Tetragonal Au3AgIn5 from first principles

The starting structure is that of AuIn2 (Fm-3m), with 1/6 of the In replaced by Ag in one ordered arrangement.

Method
We optimised the atoms and lattice with plane-wave r2SCAN in our DFT code, keeping the symmetry. For comparison we relaxed it with PBEsol (our DFT code) and the machine-learned potential PET-OMat-S.

Computing times, on virtual CPUs of a shared Intel Xeon server
Method | k-points | One run
r2SCAN (our DFT code) | 7×7×7 | 1.9 min on 2 CPUs
r2SCAN (VASP) | 7×7×7 | not given
PBEsol (our DFT code) | 7×7×7 | 2.6 min on 1 CPU
HSE06 (our DFT code) | 7×7×7 | 2.3 min on 12 CPUs
PET-OMat-S | n/a | under 1 s on 1 CPU
One run is the wall time to compute the 9-atom cell from scratch, at fixed geometry with those k-points, plus any analysis of its bands, orbitals and charges, which differs between methods.

The density of states is a broadened average over interpolated bands, and can be 20% or more from the value at the Fermi level itself.

Structure
The crystal is tetragonal, I-4m2 (No. 119), with a = 4.633 Å, c = 19.364 Å. Its sites are Ag 2c (0, 1/2, 1/4); In 4f (0, 1/2, 0.0877), 4f (1/2, 0, 0.0829), 2d (1/2, 0, 1/4); Au 4e (0, 0, 0.1665), 2b (0, 0, 1/2).

Properties
Formation energy (eV/atom): r2SCAN gives −0.250, PBEsol gives −0.191, PET-OMat-S gives −0.212
Volume per atom (Å³): r2SCAN gives 23.09, PBEsol gives 22.63, PET-OMat-S gives 24.06
Bulk modulus (GPa): PBEsol gives 78, PET-OMat-S gives 54
Density of states at E_F (states/eV per atom): r2SCAN gives 0.32, PBEsol gives 0.33
Shear modulus (GPa): PBEsol gives 15, PET-OMat-S gives 13
Debye temperature from elasticity (K): PBEsol gives 144, PET-OMat-S gives 137
Highest phonon at Γ (cm⁻¹): PBEsol gives 157, PET-OMat-S gives 142

It has no band gap in r2SCAN. It has none in HSE06 either.

Stability
At 0 K, PBEsol finds no imaginary vibration at the zone centre.